Relaxed structures: NbFeCo4

One point defect at a time was put into NbFeCo4: Co-on-Fe antisite; Nb-on-Fe antisite; Co vacancy. The perfect cell has 24 atoms. Its lattice was held, and the atoms relaxed.

A neutral Co-on-Fe antisite in NbFeCo4 (F-43m), 24-atom cell, spin-polarized, relaxed in PBEsol (VASP):
{"group": "P-43m", "cell": {"a": 6.522}, "sites": [["Co", "1b", 0.5, 0.5, 0.5], ["Co", "4e", 0.1255, 0.1255, 0.1255], ["Co", "12i", 0.1266, 0.3746, 0.3746], ["Fe", "3d", 0, 0, 0.5], ["Nb", "4e", 0.2523, 0.2523, 0.7477]]}

A neutral Nb-on-Fe antisite in NbFeCo4 (F-43m), 24-atom cell, spin-polarized, relaxed in PBEsol (VASP):
{"group": "P-43m", "cell": {"a": 6.522}, "sites": [["Co", "4e", 0.1265, 0.1265, 0.1265], ["Co", "12i", 0.1243, 0.3741, 0.3741], ["Fe", "3d", 0, 0, 0.5], ["Nb", "1b", 0.5, 0.5, 0.5], ["Nb", "4e", 0.2415, 0.2415, 0.7585]]}

A neutral Co vacancy in NbFeCo4 (F-43m), 24-atom cell, spin-polarized, relaxed in PBEsol (VASP):
{"group": "R3m", "cell": {"a": 9.224, "c": 11.297}, "sites": [["Co", "9b", 0.0002, 0.5001, 0.624], ["Co", "9b", 0.0825, 0.1649, 0.781], ["Co", "9b", 0.1629, 0.0815, 0.47], ["Co", "18c", 0.0827, 0.4153, 0.7916], ["Fe", "3a", 0, 0, 0.25], ["Fe", "9b", 0.1692, 0.3383, 0.5834], ["Nb", "3a", 0, 0, 0.9982], ["Nb", "9b", 0.0031, 0.5016, 0.0007]]}
